Relaxed structures: InGaSeTe

The amount of As in InGaSeTe was varied, by putting it in place of one Te atom (site 2 of 4) in cells of 48 and 16 atoms. In each cell the atoms and the lattice relaxed.

InGaSeTe (P3m1), relaxed in PBE+D3(BJ) (VASP):
{"group": "P3m1", "cell": {"a": 4.054, "c": 33.422}, "sites": [["Ga", "1b", "1/3", "2/3", 0.1544], ["Ga", "1b", "1/3", "2/3", 0.5919], ["Ga", "1c", "2/3", "1/3", 0.8419], ["Ga", "1c", "2/3", "1/3", 0.9153], ["In", "1b", "1/3", "2/3", 0.076], ["In", "1b", "1/3", "2/3", 0.6703], ["In", "1c", "2/3", "1/3", 0.3371], ["In", "1c", "2/3", "1/3", 0.4203], ["Se", "1b", "1/3", "2/3", 0.4587], ["Se", "1b", "1/3", "2/3", 0.9465], ["Se", "1c", "2/3", "1/3", 0.0381], ["Se", "1c", "2/3", "1/3", 0.7085], ["Te", "1b", "1/3", "2/3", 0.2908], ["Te", "1b", "1/3", "2/3", 0.8035], ["Te", "1c", "2/3", "1/3", 0.1935], ["Te", "1c", "2/3", "1/3", 0.5531]]}

As substituting for Te (site 2 of 4) in InGaSeTe (P3m1), 8.33% As, spin-polarized, relaxed in PBE+D3(BJ) (VASP):
{"group": "P31m", "cell": {"a": 7.017, "c": 32.972}, "sites": [["As", "1a", 0, 0, 0.1951], ["Ga", "1a", 0, 0, 0.8435], ["Ga", "1a", 0, 0, 0.9179], ["Ga", "2b", "1/3", "2/3", 0.8435], ["Ga", "2b", "1/3", "2/3", 0.9178], ["Ga", "3c", 0, 0.6667, 0.5906], ["Ga", "3c", 0, 0.6952, 0.1591], ["In", "1a", 0, 0, 0.3334], ["In", "1a", 0, 0, 0.4177], ["In", "2b", "1/3", "2/3", 0.3323], ["In", "2b", "1/3", "2/3", 0.4168], ["In", "3c", 0, 0.6667, 0.6701], ["In", "3c", 0, 0.6699, 0.0793], ["Se", "1a", 0, 0, 0.0393], ["Se", "1a", 0, 0, 0.7089], ["Se", "2b", "1/3", "2/3", 0.0413], ["Se", "2b", "1/3", "2/3", 0.7088], ["Se", "3c", 0, 0.6656, 0.4562], ["Se", "3c", 0, 0.6664, 0.9494], ["Te", "1a", 0, 0, 0.5514], ["Te", "2b", "1/3", "2/3", 0.1924], ["Te", "2b", "1/3", "2/3", 0.5514], ["Te", "3c", 0, 0.6667, 0.8045], ["Te", "3c", 0, 0.6692, 0.2857]]}

As substituting for Te (site 2 of 4) in InGaSeTe (P3m1), 25% As, spin-polarized, relaxed in PBE+D3(BJ) (VASP):
16
Lattice="4.0285 0 0 -2.0143 3.4888 0 0 0 32.704" pbc="T T T"
Se 2.014 1.163 1.47
In 0 2.326 2.765
Ga 0 2.326 5.447
As 2.014 1.163 6.232
Te 0 2.326 9.134
In 2.014 1.163 10.726
In 2.014 1.163 13.515
Se 0 2.326 14.817
Te 2.014 1.163 17.963
Ga 0 2.326 19.268
In 0 2.326 21.887
Se 2.014 1.163 23.181
Te 0 2.326 26.346
Ga 2.014 1.163 27.642
Ga 2.014 1.163 30.093
Se 0 2.326 31.149
